Tetragonal SrPd2GaSn from first principles

The starting structure is a calculated one from the Open Quantum Materials Database.

Method
Structure relaxed by r2SCAN in the program VASP. Relaxed separately: PBEsol (Quantum ESPRESSO) and the machine-learned potential PET-MAD-S 1.6.

Computing times, on virtual CPUs of a shared Intel Xeon server
Method | k-points | One run
r2SCAN (VASP) | 7×7×4 | not given
r2SCAN (GPAW) | 7×7×4 | 3.9 min on 8 CPUs
PBEsol (Quantum ESPRESSO) | 7×7×4 | not given
PET-MAD-S 1.6 | n/a | under 1 s on 1 CPU
One run is the wall time to compute the 10-atom cell from scratch, at fixed geometry with those k-points, plus any analysis of its bands, orbitals and charges, which differs between methods.

The density of states is a broadened average over interpolated bands, and can be 20% or more from the value at the Fermi level itself.

Properties
Property | Method and value
Formation energy (eV/atom) | r2SCAN gives −0.740, PBEsol gives −0.720, PET-MAD-S 1.6 gives −0.752
Volume per atom (Å³) | r2SCAN gives 21.79, PBEsol gives 21.22, PET-MAD-S 1.6 gives 21.85
Density of states at E_F (states/eV per atom) | r2SCAN gives 0.54, PBEsol gives 0.57

It has no band gap in r2SCAN.

Stability
At 0 K, PET-MAD-S 1.6 finds it unstable, with imaginary vibration at the zone centre (down to 36i cm⁻¹).

Structure
The crystal is tetragonal (P4/nmm). Its primitive cell in extended XYZ format, in Å:
10
Lattice="4.6595 0 0 0 4.6595 0 0 0 10.0352" pbc="T T T"
Ga 0 0 5.018
Ga 2.33 2.33 5.018
Sr 2.33 0 2.517
Sr 0 2.33 7.518
Pd 0 0 0
Pd 2.33 2.33 0
Pd 2.33 0 6.037
Pd 0 2.33 3.998
Sn 2.33 0 8.713
Sn 0 2.33 1.323